Relaxed structures: Sn2CSi

A uniaxial stress strained Sn2CSi along [0001]. Positive strain is tensile. Indices refer to the conventional cell of the ordered crystal (P3m1). The atoms and the rest of the lattice relaxed, so that the only stress is the imposed one.

Sn2CSi (P3m1), -1.2% uniaxial strain along [0001], relaxed in PBE (GPAW):
{"group": "P3m1", "cell": {"a": 3.923, "c": 6.521}, "sites": [["C", "1c", "2/3", "1/3", 0.5625], ["Si", "1a", 0, 0, 0.0678], ["Sn", "1a", 0, 0, 0.4676], ["Sn", "1c", "2/3", "1/3", 0.9022]]}

Sn2CSi (P3m1), +1.2% uniaxial strain along [0001], relaxed in PBE (GPAW):
{"group": "P3m1", "cell": {"a": 3.901, "c": 6.679}, "sites": [["C", "1c", "2/3", "1/3", 0.5645], ["Si", "1a", 0, 0, 0.0694], ["Sn", "1a", 0, 0, 0.4668], ["Sn", "1c", "2/3", "1/3", 0.8993]]}

Sn2CSi (P3m1), +2.4% uniaxial strain along [0001], relaxed in PBE (GPAW):
{"group": "P3m1", "cell": {"a": 3.89, "c": 6.758}, "sites": [["C", "1c", "2/3", "1/3", 0.5653], ["Si", "1a", 0, 0, 0.0701], ["Sn", "1a", 0, 0, 0.4666], ["Sn", "1c", "2/3", "1/3", 0.898]]}

Sn2CSi (P3m1), +2.4% uniaxial strain along [0001], other dimensions held, relaxed in PBE (GPAW):
{"group": "P3m1", "cell": {"a": 3.912, "c": 6.758}, "sites": [["C", "1c", "2/3", "1/3", 0.5654], ["Si", "1a", 0, 0, 0.0692], ["Sn", "1a", 0, 0, 0.4667], ["Sn", "1c", "2/3", "1/3", 0.8987]]}
